Relaxed structures: CsHF2

In CsHF2, one F atom in 16 was replaced by O, S or Cl. All runs used one cell of 32 atoms, in which the atoms and the lattice relaxed.

CsHF2 (I4/mcm), relaxed in revPBE+D3(BJ) (CP2K):
{"group": "I4/mcm", "cell": {"a": 6.286, "c": 7.995}, "sites": [["Cs", "4a", 0, 0, 0.25], ["F", "8h", 0.1297, 0.3703, 0], ["H", "4d", 0, 0.5, 0]]}

O substituting for F in CsHF2 (I4/mcm), 1 in 16, spin-polarized, relaxed in PBEsol (VASP):
{"group": "Imm2", "cell": {"a": 8.667, "b": 15.325, "c": 8.659}, "sites": [["Cs", "8e", 0.2465, 0.1257, 0.2477], ["Cs", "8e", 0.2483, 0.376, 0.2497], ["F", "2a", 0, 0, 0.1317], ["F", "2a", 0, 0, 0.8665], ["F", "2b", 0, 0.5, 0.1489], ["F", "4c", 0.1325, 0, 0.4984], ["F", "4c", 0.1326, 0.5, 0.5039], ["F", "4d", 0, 0.2495, 0.3671], ["F", "4d", 0, 0.2513, 0.6325], ["F", "8e", 0.1325, 0.2512, 0.9985], ["H", "2a", 0, 0, 0.4987], ["H", "2a", 0, 0, 0.9983], ["H", "2b", 0, 0.5, 0.503], ["H", "2b", 0, 0.5, 0.9971], ["H", "4d", 0, 0.2503, 0.5005], ["H", "4d", 0, 0.2511, 0.9982], ["O", "2b", 0, 0.5, 0.8712]]}

O substituting for F in CsHF2 (I4/mcm), 1 in 16, spin-polarized, relaxed in revPBE+D3(BJ) (CP2K):
{"group": "Imm2", "cell": {"a": 8.94, "b": 15.933, "c": 8.935}, "sites": [["Cs", "8e", 0.2445, 0.1264, 0.2463], ["Cs", "8e", 0.2474, 0.3764, 0.2496], ["F", "2a", 0, 0, 0.1276], ["F", "2a", 0, 0, 0.8697], ["F", "2b", 0, 0.5, 0.1508], ["F", "4c", 0.129, 0, 0.4975], ["F", "4c", 0.1291, 0.5, 0.5064], ["F", "4d", 0, 0.2495, 0.37], ["F", "4d", 0, 0.2512, 0.6281], ["F", "8e", 0.1289, 0.2522, 0.9974], ["H", "2a", 0, 0, 0.4978], ["H", "2a", 0, 0, 0.9978], ["H", "2b", 0, 0.5, 0], ["H", "2b", 0, 0.5, 0.5053], ["H", "4d", 0, 0.2503, 0.5003], ["H", "4d", 0, 0.2522, 0.997], ["O", "2b", 0, 0.5, 0.8793]]}

S substituting for F in CsHF2 (I4/mcm), 1 in 16, spin-polarized, relaxed in PBEsol (VASP):
{"group": "Imm2", "cell": {"a": 8.684, "b": 15.645, "c": 8.753}, "sites": [["Cs", "8e", 0.2387, 0.1303, 0.7346], ["Cs", "8e", 0.245, 0.1256, 0.2469], ["F", "2a", 0, 0, 0.3604], ["F", "2a", 0, 0, 0.6228], ["F", "2b", 0, 0.5, 0.7145], ["F", "4c", 0.1326, 0, 0.9905], ["F", "4c", 0.1329, 0.5, 0.0133], ["F", "4d", 0, 0.2492, 0.1228], ["F", "4d", 0, 0.255, 0.8604], ["F", "8e", 0.1324, 0.2528, 0.4897], ["H", "2a", 0, 0, 0.4924], ["H", "2a", 0, 0, 0.9903], ["H", "2b", 0, 0.5, 0.0111], ["H", "2b", 0, 0.5, 0.5866], ["H", "4d", 0, 0.2521, 0.9925], ["H", "4d", 0, 0.254, 0.489], ["S", "2b", 0, 0.5, 0.4]]}

S substituting for F in CsHF2 (I4/mcm), 1 in 16, spin-polarized, relaxed in revPBE+D3(BJ) (CP2K):
{"group": "Imm2", "cell": {"a": 9.141, "b": 16.001, "c": 9.01}, "sites": [["Cs", "8e", 0.2348, 0.1284, 0.2362], ["Cs", "8e", 0.2459, 0.1254, 0.7483], ["F", "2a", 0, 0, 0.1234], ["F", "2a", 0, 0, 0.8678], ["F", "2b", 0, 0.5, 0.1957], ["F", "4c", 0.126, 0, 0.5002], ["F", "4c", 0.1268, 0.5, 0.5065], ["F", "4d", 0, 0.2507, 0.6211], ["F", "4d", 0, 0.254, 0.365], ["F", "8e", 0.1262, 0.2561, 0.9899], ["H", "2a", 0, 0, 0.5006], ["H", "2a", 0, 0, 0.9943], ["H", "2b", 0, 0.5, 0.072], ["H", "2b", 0, 0.5, 0.5057], ["H", "4d", 0, 0.2524, 0.4948], ["H", "4d", 0, 0.2567, 0.9893], ["S", "2b", 0, 0.5, 0.8889]]}

Cl substituting for F in CsHF2 (I4/mcm), 1 in 16, relaxed in PBEsol (VASP):
{"group": "Imm2", "cell": {"a": 8.816, "b": 15.536, "c": 8.688}, "sites": [["Cl", "2b", 0, 0.5, 0.8803], ["Cs", "8e", 0.2366, 0.1287, 0.2384], ["Cs", "8e", 0.2435, 0.1263, 0.7487], ["F", "2a", 0, 0, 0.1258], ["F", "2a", 0, 0, 0.8616], ["F", "2b", 0, 0.5, 0.1921], ["F", "4c", 0.1304, 0, 0.4992], ["F", "4c", 0.131, 0.5, 0.5031], ["F", "4d", 0, 0.2506, 0.6269], ["F", "4d", 0, 0.2556, 0.3625], ["F", "8e", 0.1305, 0.2544, 0.9918], ["H", "2a", 0, 0, 0.4997], ["H", "2a", 0, 0, 0.9936], ["H", "2b", 0, 0.5, 0.0719], ["H", "2b", 0, 0.5, 0.5025], ["H", "4d", 0, 0.2533, 0.4957], ["H", "4d", 0, 0.2554, 0.9911]]}

Cl substituting for F in CsHF2 (I4/mcm), 1 in 16, relaxed in revPBE+D3(BJ) (CP2K):
{"group": "Imm2", "cell": {"a": 9.065, "b": 16.151, "c": 8.968}, "sites": [["Cl", "2a", 0, 0, 0.121], ["Cs", "8e", 0.2384, 0.3716, 0.7605], ["Cs", "8e", 0.2442, 0.3738, 0.251], ["F", "2a", 0, 0, 0.8169], ["F", "2b", 0, 0.5, 0.1321], ["F", "2b", 0, 0.5, 0.8753], ["F", "4c", 0.1272, 0.5, 0.4992], ["F", "4c", 0.1278, 0, 0.4994], ["F", "4d", 0, 0.2455, 0.634], ["F", "4d", 0, 0.2504, 0.3768], ["F", "8e", 0.1273, 0.2474, 0.0076], ["H", "2a", 0, 0, 0.4994], ["H", "2a", 0, 0, 0.9323], ["H", "2b", 0, 0.5, 0.0039], ["H", "2b", 0, 0.5, 0.499], ["H", "4d", 0, 0.2465, 0.008], ["H", "4d", 0, 0.2478, 0.5044]]}
